C4H6N2Se2Ge (Pmmn)

This crystal was derived from C4H6N2S2Sn (Pmmn) by replacing Sn by Ge, then replacing S by Se.

The geometry is from HSE06+D3 (VASP, 520 eV cutoff) under symmetry constraints. Single-point runs followed with r2SCAN (our DFT code) and the hybrid DD-r2SCANH (VASP). Values from r2SCAN+D3(BJ) (our DFT code) follow a separate relaxation.

Computing times, on virtual CPUs of a shared AMD EPYC server
Method | k-points | One run
HSE06+D3 (VASP) | 2×2×3 | not given
r2SCAN+D3(BJ) (our DFT code) | 3×2×4 | 67 s on 1 CPU
r2SCAN (our DFT code) | 3×2×4 | 60 s on 1 CPU
DD-r2SCANH (VASP) | 2×1×2 | not given
One run is the wall time to compute the 30-atom cell from scratch, at fixed geometry with those k-points, plus any analysis of its bands, orbitals and charges, which differs between methods. One run of DD-r2SCANH (VASP) leaves out the run for its permittivity. Semilocal runs correct the energies, forces and stresses of HSE06+D3 (VASP) for a coarse k-mesh, and a single run's time leaves them out.

The formation energy's elemental references include diamond-cubic C. HSE06+D3 (VASP): In tests on layered crystals, this functional mostly had a layer's own lattice within 1%, but put the layers 2 to 3% too far apart. DD-r2SCANH is a dielectric-dependent global hybrid on r2SCAN, whose share of exact exchange is 1/ε∞. By the cell's electronic permittivity in r2SCAN, 1/ε∞ is 34.5%. The HSE06+D3 k-mesh is coarse, which can put its gap about 0.05 eV off.

Orthorhombic, Pmmn (No. 59, origin choice 1), with a = 7.869 Å, b = 10.382 Å, c = 5.554 Å
H 4f (0.201, 0, 0.834), 8g (0.286, 0.0861, 0.586)
C 4e (0, 0.2060, 0.097), 4f (0.217, 0, 0.639)
N 4e (0, 0.1350, 0.262)
Se 4e (0, 0.3116, 0.855)
Ge 2a (0, 0, 0.482)

Ge has 2 C at 1.92 and 2 N at 1.86 Å.

Property | Method and value
Band gap (eV) | HSE06+D3 gives 4.28, r2SCAN+D3(BJ) gives 3.30, r2SCAN gives 3.58, DD-r2SCANH gives 5.96
Formation energy (eV/atom) | r2SCAN+D3(BJ) gives 0.011
Volume per atom (Å³) | HSE06+D3 gives 15.12, r2SCAN+D3(BJ) gives 14.03
Harmonic-mean electron mass (m_e) | r2SCAN gives 1.811
Mean electronic permittivity | r2SCAN gives 2.90

In HSE06+D3 the gap is direct. rVV10 in our DFT code disagrees on the harmonic-mean electron mass, giving 0.906 m_e. The machine-learned potential SevenNet-l3i5+D3(BJ) has no result, as it relaxes the crystal to another structure.

At 0 K, rVV10 in our DFT code finds no imaginary vibration at the zone centre.